Relaxed structures: MgY2S3

In MgY2S3, every Y atom was replaced by In, Dy or Lu. Each began in the structure of MgY2S3, and the atoms and the lattice relaxed within its symmetry.

MgY2S3 (P-3m1), relaxed in PBEsol (our DFT code):
{"group": "P-3m1", "cell": {"a": 3.782, "c": 9.464}, "sites": [["Mg", "1a", 0, 0, 0], ["S", "1b", 0, 0, 0.5], ["S", "2d", "1/3", "2/3", 0.847], ["Y", "2d", "1/3", "2/3", 0.3398]]}

MgY2S3 (P-3m1), relaxed in TM (VASP):
{"group": "P-3m1", "cell": {"a": 3.796, "c": 9.521}, "sites": [["Mg", "1a", 0, 0, 0], ["S", "1b", 0, 0, 0.5], ["S", "2d", "1/3", "2/3", 0.8494], ["Y", "2d", "1/3", "2/3", 0.3392]]}

MgY2S3 (P-3m1), relaxed in HSE03 (our DFT code):
{"group": "P-3m1", "cell": {"a": 3.814, "c": 9.509}, "sites": [["Mg", "1a", 0, 0, 0], ["S", "1b", 0, 0, 0.5], ["S", "2d", "1/3", "2/3", 0.8477], ["Y", "2d", "1/3", "2/3", 0.3407]]}

MgY2S3 (P-3m1), relaxed in HSE06 (our DFT code):
{"group": "P-3m1", "cell": {"a": 3.814, "c": 9.495}, "sites": [["Mg", "1a", 0, 0, 0], ["S", "1b", 0, 0, 0.5], ["S", "2d", "1/3", "2/3", 0.8477], ["Y", "2d", "1/3", "2/3", 0.341]]}

MgIn2S3 (P-3m1), unstable to distortion according to a learned potential, relaxed in TM (VASP):
{"group": "P-3m1", "cell": {"a": 3.836, "c": 9.673}, "sites": [["In", "2d", "1/3", "2/3", 0.3282], ["Mg", "1a", 0, 0, 0], ["S", "1b", 0, 0, 0.5], ["S", "2d", "1/3", "2/3", 0.8531]]}

MgIn2S3 (P-3m1), unstable to distortion according to a learned potential, relaxed in r2SCAN (our DFT code):
{"group": "P-3m1", "cell": {"a": 3.874, "c": 9.664}, "sites": [["In", "2d", "1/3", "2/3", 0.3293], ["Mg", "1a", 0, 0, 0], ["S", "1b", 0, 0, 0.5], ["S", "2d", "1/3", "2/3", 0.8515]]}

MgIn2S3 (P-3m1), unstable to distortion according to a learned potential, relaxed in HSE06 (our DFT code):
{"group": "P-3m1", "cell": {"a": 3.883, "c": 9.599}, "sites": [["In", "2d", "1/3", "2/3", 0.3303], ["Mg", "1a", 0, 0, 0], ["S", "1b", 0, 0, 0.5], ["S", "2d", "1/3", "2/3", 0.8512]]}

MgDy2S3 (P-3m1), spin-polarized, relaxed in r2SCAN (our DFT code):
{"group": "P-3m1", "cell": {"a": 3.863, "c": 9.636}, "sites": [["Dy", "2d", "1/3", "2/3", 0.3303], ["Mg", "1a", 0, 0, 0], ["S", "1b", 0, 0, 0.5], ["S", "2d", "1/3", "2/3", 0.851]]}

MgDy2S3 (P-3m1), spin-polarized, relaxed in HSE06 (our DFT code):
{"group": "P-3m1", "cell": {"a": 3.932, "c": 9.71}, "sites": [["Dy", "2d", "1/3", "2/3", 0.3245], ["Mg", "1a", 0, 0, 0], ["S", "1b", 0, 0, 0.5], ["S", "2d", "1/3", "2/3", 0.8547]]}

MgLu2S3 (P-3m1), relaxed in TM (VASP):
{"group": "P-3m1", "cell": {"a": 3.731, "c": 9.312}, "sites": [["Lu", "2d", "1/3", "2/3", 0.3442], ["Mg", "1a", 0, 0, 0], ["S", "1b", 0, 0, 0.5], ["S", "2d", "1/3", "2/3", 0.8427]]}

MgLu2S3 (P-3m1), relaxed in r2SCAN (our DFT code):
{"group": "P-3m1", "cell": {"a": 3.75, "c": 9.313}, "sites": [["Lu", "2d", "1/3", "2/3", 0.3448], ["Mg", "1a", 0, 0, 0], ["S", "1b", 0, 0, 0.5], ["S", "2d", "1/3", "2/3", 0.8415]]}

MgLu2S3 (P-3m1), relaxed in HSE03 (our DFT code):
{"group": "P-3m1", "cell": {"a": 3.755, "c": 9.336}, "sites": [["Lu", "2d", "1/3", "2/3", 0.3442], ["Mg", "1a", 0, 0, 0], ["S", "1b", 0, 0, 0.5], ["S", "2d", "1/3", "2/3", 0.8425]]}

MgLu2S3 (P-3m1), relaxed in HSE06 (our DFT code):
{"group": "P-3m1", "cell": {"a": 3.755, "c": 9.324}, "sites": [["Lu", "2d", "1/3", "2/3", 0.3445], ["Mg", "1a", 0, 0, 0], ["S", "1b", 0, 0, 0.5], ["S", "2d", "1/3", "2/3", 0.8425]]}

MgIn2S3 (P-3m1), held on the lattice of MgY2S3, relaxed in PBEsol (our DFT code):
{"group": "P-3m1", "cell": {"a": 3.782, "c": 9.464}, "sites": [["In", "2d", "1/3", "2/3", 0.3285], ["Mg", "1a", 0, 0, 0], ["S", "1b", 0, 0, 0.5], ["S", "2d", "1/3", "2/3", 0.8514]]}

MgIn2S3 (P-3m1), held on the lattice of MgY2S3, relaxed in TM (VASP):
{"group": "P-3m1", "cell": {"a": 3.796, "c": 9.522}, "sites": [["In", "2d", "1/3", "2/3", 0.3284], ["Mg", "1a", 0, 0, 0], ["S", "1b", 0, 0, 0.5], ["S", "2d", "1/3", "2/3", 0.853]]}

MgIn2S3 (P-3m1), held on the lattice of MgY2S3, relaxed in r2SCAN (our DFT code):
{"group": "P-3m1", "cell": {"a": 3.826, "c": 9.533}, "sites": [["In", "2d", "1/3", "2/3", 0.3289], ["Mg", "1a", 0, 0, 0], ["S", "1b", 0, 0, 0.5], ["S", "2d", "1/3", "2/3", 0.8517]]}

MgIn2S3 (P-3m1), held on the lattice of MgY2S3, relaxed in HSE06 (our DFT code):
{"group": "P-3m1", "cell": {"a": 3.814, "c": 9.494}, "sites": [["In", "2d", "1/3", "2/3", 0.3296], ["Mg", "1a", 0, 0, 0], ["S", "1b", 0, 0, 0.5], ["S", "2d", "1/3", "2/3", 0.8516]]}
